Relaxed structures: Li2AgCd

Films of Li2AgCd with (100) faces were cut to different thicknesses. Each has the bulk's composition, and bare surfaces. Indices refer to the conventional cell of the ordered crystal (I-4m2). On the cubic axes of the simpler crystal in which Ag and Cd aren't told apart, (100) is of the type {110}. The in-plane lattice was held at the bulk's, and all atoms relaxed.

The (100) surface of Li2AgCd (F-43m), 4.6 Å film, relaxed in PBEsol (GPAW):
8
Lattice="4.5746 0 0 0 6.4509 0 0 0 15.2881" pbc="T T F"
Li 0 4.632 6.033
Cd 0 1.757 6.285
Li 2.287 0.179 6.62
Ag 2.287 3.109 6.995
Ag 0 6.335 8.293
Li 0 3.404 8.668
Cd 2.287 4.982 9.004
Li 2.287 1.407 9.255

The (100) surface of Li2AgCd (F-43m), 6.9 Å film, relaxed in PBEsol (GPAW):
12
Lattice="4.5746 0 0 0 6.4509 0 0 0 17.5762" pbc="T T F"
Li 2.287 0.078 6.482
Li 0 4.736 6.5
Cd 0 1.665 6.581
Ag 2.287 3.16 6.701
Li 2.287 1.53 8.788
Li 0 3.316 8.788
Cd 2.287 4.936 8.788
Ag 0 6.418 8.788
Ag 2.287 3.16 10.875
Cd 0 1.665 10.996
Li 2.287 0.078 11.095
Li 0 4.736 11.076

The (100) surface of Li2AgCd (F-43m), 9.2 Å film, relaxed in PBEsol (GPAW):
16
Lattice="4.5746 0 0 0 6.4509 0 0 0 19.8642" pbc="T T F"
Cd 0 1.657 6.375
Li 0 4.743 6.396
Li 2.287 0.089 6.648
Ag 2.287 3.147 6.736
Ag 0 0.013 8.636
Li 0 3.226 8.697
Cd 2.287 4.862 8.888
Li 2.287 1.615 8.999
Li 0 4.841 10.866
Cd 0 1.637 10.977
Li 2.287 0.001 11.167
Ag 2.287 3.239 11.229
Ag 0 6.372 13.128
Li 0 3.315 13.217
Li 2.287 1.517 13.468
Cd 2.287 4.883 13.489

The (100) surface of Li2AgCd (F-43m), 11.4 Å film, relaxed in PBEsol (GPAW):
20
Lattice="4.5746 0 0 0 6.4509 0 0 0 22.1523" pbc="T T F"
Li 2.287 0.098 6.493
Cd 0 1.659 6.515
Li 0 4.701 6.466
Ag 2.287 3.133 6.703
Ag 0 6.448 8.72
Cd 2.287 4.889 8.782
Li 2.287 1.59 8.938
Li 0 3.264 8.887
Cd 0 1.583 11.076
Ag 2.287 3.274 11.076
Li 0 4.906 11.076
Li 2.287 6.406 11.076
Li 2.287 1.59 13.214
Li 0 3.264 13.265
Cd 2.287 4.889 13.371
Ag 0 6.448 13.433
Ag 2.287 3.133 15.449
Cd 0 1.659 15.637
Li 2.287 0.098 15.659
Li 0 4.701 15.686
